Relaxed structures: Zn2SSe

In strained Zn2SSe, one Se atom in 8 was replaced by P or Bi. All runs used one cell of 32 atoms, in which the atoms and the lattice normal to the strained plane relaxed.

Zn2SSe (P-4m2), under -0.8% of biaxial strain in the (001) plane, relaxed in PBEsol (VASP):
{"group": "P-4m2", "cell": {"a": 3.857, "c": 5.551}, "sites": [["S", "1b", 0.5, 0.5, 0], ["Se", "1d", 0, 0, 0.5], ["Zn", "2g", 0, 0.5, 0.7634]]}

P substituting for Se in Zn2SSe (P-4m2), under -0.8% of biaxial strain in the (001) plane, 1 in 8, relaxed in PBEsol (VASP):
{"group": "I-42m", "cell": {"a": 10.908, "c": 11.035}, "sites": [["P", "2b", 0, 0, 0.5], ["S", "16j", 0.0008, 0.2495, 0.7496], ["Se", "2a", 0, 0, 0], ["Se", "4c", 0, 0.5, 0], ["Se", "8i", 0.249, 0.249, 0.501], ["Zn", "8i", 0.1177, 0.1177, 0.6259], ["Zn", "8i", 0.1254, 0.1254, 0.1328], ["Zn", "16j", 0.1253, 0.3742, 0.3679]]}

Bi substituting for Se in Zn2SSe (P-4m2), under -0.8% of biaxial strain in the (001) plane, 1 in 8, spin-polarized, relaxed in PBEsol (VASP):
{"group": "I-42m", "cell": {"a": 10.908, "c": 11.31}, "sites": [["Bi", "2b", 0, 0, 0.5], ["S", "16j", 0.0005, 0.2539, 0.2443], ["Se", "2a", 0, 0, 0], ["Se", "4c", 0, 0.5, 0], ["Se", "8i", 0.249, 0.249, 0.5004], ["Zn", "8i", 0.1253, 0.1253, 0.1299], ["Zn", "8i", 0.1303, 0.1303, 0.6456], ["Zn", "16j", 0.1221, 0.3734, 0.3705]]}
